CdMg6S7 (R3m)

CdMg6S7 was modelled from CdZn6S7 (R3m; itself made from ZnS by substitution) by replacing Zn by Mg.

We optimised the atoms and lattice with plane-wave r2SCAN in our DFT code, keeping the symmetry. We then ran the hybrid HSE06 (our DFT code) on the result. For comparison we relaxed it with PBEsol (our DFT code).

Computing times, on virtual CPUs of a shared AMD EPYC server
Method | k-points | One run
r2SCAN (our DFT code) | 8×8×8 | 2.9 min on 2 CPUs
PBEsol (our DFT code) | 8×8×8 | 2.2 min on 1 CPU
OFR2 (VASP) | 8×8×8 | not given
r2SCAN+rVV10 (our DFT code) | 8×8×8 | 84 s on 2 CPUs
HSE06 (our DFT code) | 4×4×4 | 53 s on 4 CPUs
DD-RSH-CAM (our DFT code) | 4×4×4 | 2.5 min on 4 CPUs
One run is the wall time to compute the 14-atom cell from scratch, at fixed geometry with those k-points, plus any analysis of its bands, orbitals and charges, which differs between methods. One run of DD-RSH-CAM (our DFT code) leaves out the run for its permittivity.

The formation energy's elemental references include the S8 molecule.

Band gap (eV): r2SCAN gives 2.90, HSE06 gives 3.40, PBEsol gives 2.28
Formation energy (eV/atom): r2SCAN gives −1.542, PBEsol gives −1.309
Volume per atom (Å³): r2SCAN gives 23.07, PBEsol gives 22.87
Mean static permittivity: r2SCAN gives 6.6, PBEsol gives 7.0
Bulk modulus (GPa): PBEsol gives 58

In r2SCAN the gap is direct; the valence edge is mainly S p; the conduction edge is mainly Cd s and S s. The hybrid DD-RSH-CAM in our DFT code disagrees on the band gap, giving 4.34 eV.

At 0 K, r2SCAN finds no imaginary vibration at the zone centre.

The crystal is trigonal (R3m). Its primitive cell in fractional coordinates:
a, b, c = 4.026, 4.026, 23.13 Å; α, β, γ = 94.99°, 90°, 120°
S 0.0373 0.0746 0.1119
S 0.7509 0.5018 0.2526
S 0.4647 0.9294 0.3941
S 0.1785 0.3571 0.5356
S 0.8924 0.7848 0.6771
S 0.6062 0.2124 0.8186
S 0.3199 0.6398 0.9596
Mg 0.7153 0.4307 0.146
Mg 0.4292 0.8584 0.2876
Mg 0.143 0.2861 0.4291
Mg 0.8569 0.7137 0.5706
Mg 0.5707 0.1414 0.7121
Mg 0.2845 0.5689 0.8534
Cd 0.0005 0.001 0.0015